Relaxed structures: Sc3In3Ga2N8

In Sc3In3Ga2N8, one In atom in 6 (site 3 of 3) was replaced by Al or Sn. All runs used one cell of 32 atoms, in which the atoms and the lattice relaxed.

Sc3In3Ga2N8 (Pm), relaxed in r2SCAN:
{"group": "Pm", "cell": {"a": 5.924, "b": 3.445, "c": 11.034, "beta": 90.05}, "sites": [["Ga", "1a", 0.9991, 0, 0.7532], ["Ga", "1b", 0.4973, 0.5, 0.7537], ["In", "1a", 0.0072, 0, 0.2497], ["In", "1b", 0.8294, 0.5, 0.5077], ["In", "1b", 0.8319, 0.5, 0.9922], ["N", "1a", 0.0044, 0, 0.9281], ["N", "1a", 0.0081, 0, 0.4456], ["N", "1a", 0.3322, 0, 0.7018], ["N", "1a", 0.3457, 0, 0.1803], ["N", "1b", 0.4891, 0.5, 0.4401], ["N", "1b", 0.4927, 0.5, 0.9289], ["N", "1b", 0.8287, 0.5, 0.1882], ["N", "1b", 0.8312, 0.5, 0.705], ["Sc", "1a", 0.3348, 0, 0.9884], ["Sc", "1a", 0.3363, 0, 0.5075], ["Sc", "1b", 0.4985, 0.5, 0.248]]}

Sc3In3Ga2N8 (Pm), relaxed in PBEsol:
{"group": "Pm", "cell": {"a": 5.899, "b": 3.433, "c": 11.008, "beta": 90.05}, "sites": [["Ga", "1a", 0.999, 0, 0.7528], ["Ga", "1b", 0.4967, 0.5, 0.7533], ["In", "1a", 0.0081, 0, 0.25], ["In", "1b", 0.8289, 0.5, 0.5076], ["In", "1b", 0.8317, 0.5, 0.9927], ["N", "1a", 0.0049, 0, 0.9283], ["N", "1a", 0.0085, 0, 0.4457], ["N", "1a", 0.332, 0, 0.7009], ["N", "1a", 0.3472, 0, 0.1803], ["N", "1b", 0.4881, 0.5, 0.4397], ["N", "1b", 0.4918, 0.5, 0.9291], ["N", "1b", 0.8287, 0.5, 0.1886], ["N", "1b", 0.8309, 0.5, 0.7047], ["Sc", "1a", 0.335, 0, 0.9893], ["Sc", "1a", 0.3367, 0, 0.5072], ["Sc", "1b", 0.4986, 0.5, 0.2483]]}

Al substituting for In (site 3 of 3) in Sc3In3Ga2N8 (Pm), 1 in 6, relaxed in r2SCAN:
32
Lattice="-5.8799 -3.418 -0.0048 5.8799 -3.418 0.0048 0.0089 -3.418 10.9196" pbc="T T T"
In -0.981 -1.709 0.049
In -0.969 -5.127 0.132
Sc -3.914 -3.419 0.124
Sc 1.966 -3.417 0.128
N 0.03 -6.86 0.828
N -2.983 -5.127 0.779
N 2.914 -5.127 0.804
N 0.03 -3.394 0.828
Ga -2.953 -5.127 2.707
Ga 2.952 -5.127 2.747
Ga -0.014 -6.862 2.76
Ga -0.014 -3.392 2.76
N -0.989 -5.127 3.224
N -3.919 -3.422 3.272
N 1.961 -3.414 3.277
N -0.996 -1.709 3.422
Sc 1.975 -6.838 5.382
In -0.993 -5.127 5.382
Al 4.863 -5.127 5.375
Sc 1.975 -3.416 5.382
N -0.046 -6.991 5.952
N 3.047 -5.127 6.025
N -0.046 -3.264 5.952
N -3.006 -5.127 6.098
In 0.038 -6.867 8.126
In 0.038 -3.387 8.126
Sc -2.941 -5.127 8.194
Sc 2.968 -5.127 8.174
N -0.979 -5.127 8.809
N -1 -8.545 8.902
N -3.85 -6.845 8.912
N 2.03 -6.827 8.917

Al substituting for In (site 3 of 3) in Sc3In3Ga2N8 (Pm), 1 in 6, relaxed in PBEsol:
32
Lattice="-5.8585 -3.4069 -0.0049 5.8585 -3.4069 0.0049 0.0091 -3.4069 10.8944" pbc="T T T"
In -0.978 -1.703 0.045
In -0.965 -5.11 0.125
Sc -3.897 -3.408 0.114
Sc 1.961 -3.406 0.119
N 0.034 -6.837 0.823
N -2.976 -5.11 0.773
N 2.898 -5.11 0.799
N 0.034 -3.383 0.823
Ga -2.945 -5.11 2.704
Ga 2.937 -5.11 2.744
Ga -0.015 -6.84 2.757
Ga -0.015 -3.381 2.757
N -0.987 -5.11 3.22
N -3.906 -3.411 3.274
N 1.953 -3.403 3.278
N -0.995 -1.703 3.413
Sc 1.967 -6.814 5.375
In -0.992 -5.11 5.371
Al 4.841 -5.11 5.366
Sc 1.967 -3.407 5.375
N -0.042 -6.964 5.939
N -0.042 -3.256 5.939
N 3.025 -5.11 6.019
N -3.002 -5.11 6.088
In 0.045 -6.844 8.104
In 0.045 -3.377 8.104
Sc -2.928 -5.11 8.173
Sc 2.956 -5.11 8.152
N -0.975 -5.11 8.785
N -0.996 -8.517 8.875
N -3.827 -6.823 8.893
N 2.032 -6.805 8.898

Sn substituting for In (site 3 of 3) in Sc3In3Ga2N8 (Pm), 1 in 6, relaxed in r2SCAN:
32
Lattice="-5.9404 -3.4517 -0.0032 5.9404 -3.4517 0.0032 0.006 -3.4517 11.0524" pbc="T T T"
In -1.002 -5.178 0.093
Sc -3.949 -3.451 0.133
Sc 1.991 -3.452 0.136
In -1.005 -1.726 0.078
N 0.027 -6.909 0.794
N -3.02 -5.178 0.79
N 2.926 -5.178 0.807
N 0.027 -3.446 0.794
Ga 0.001 -6.886 2.725
Ga -2.984 -5.178 2.722
Ga 2.938 -5.178 2.734
Ga 0.001 -3.47 2.725
N -1.003 -5.178 3.246
N -3.967 -3.453 3.312
N 1.973 -3.45 3.315
N -1.004 -1.726 3.301
Sc 2.009 -6.911 5.433
In -1.018 -5.178 5.417
Sn 4.937 -5.178 5.424
Sc 2.009 -3.445 5.433
N 0.024 -6.948 6.097
N 0.024 -3.407 6.097
N -3.041 -5.178 6.18
N 2.974 -5.178 6.168
In 0.051 -6.905 8.301
Sc -2.979 -5.178 8.317
Sc 2.965 -5.178 8.339
In 0.051 -3.45 8.301
N -1.017 -8.629 8.97
N -1.017 -5.178 8.957
N -3.873 -6.904 9.066
N 2.067 -6.903 9.069

Sn substituting for In (site 3 of 3) in Sc3In3Ga2N8 (Pm), 1 in 6, relaxed in PBEsol:
32
Lattice="-5.9175 -3.4394 -0.0027 5.9175 -3.4394 0.0027 0.005 -3.4394 11.0232" pbc="T T T"
In -1 -5.159 0.085
Sc -3.933 -3.438 0.124
Sc 1.985 -3.44 0.127
In -1.003 -1.72 0.072
N 0.03 -6.884 0.788
N -3.013 -5.159 0.784
N 2.909 -5.159 0.801
N 0.03 -3.434 0.788
Ga 0 -6.861 2.721
Ga -2.976 -5.159 2.72
Ga 2.924 -5.159 2.731
Ga 0 -3.457 2.721
N -1.001 -5.159 3.24
N -3.953 -3.441 3.313
N 1.964 -3.437 3.316
N -1.002 -1.72 3.289
Sc 2.003 -6.884 5.424
In -1.019 -5.159 5.404
Sn 4.915 -5.159 5.411
Sc 2.003 -3.434 5.424
N 0.029 -6.918 6.082
N 0.029 -3.4 6.082
N -3.036 -5.159 6.17
N 2.953 -5.159 6.159
In 0.056 -6.88 8.276
Sc -2.968 -5.159 8.293
Sc 2.952 -5.159 8.314
In 0.056 -3.438 8.276
N -1.015 -8.598 8.939
N -1.014 -5.159 8.928
N -3.851 -6.878 9.043
N 2.067 -6.879 9.046
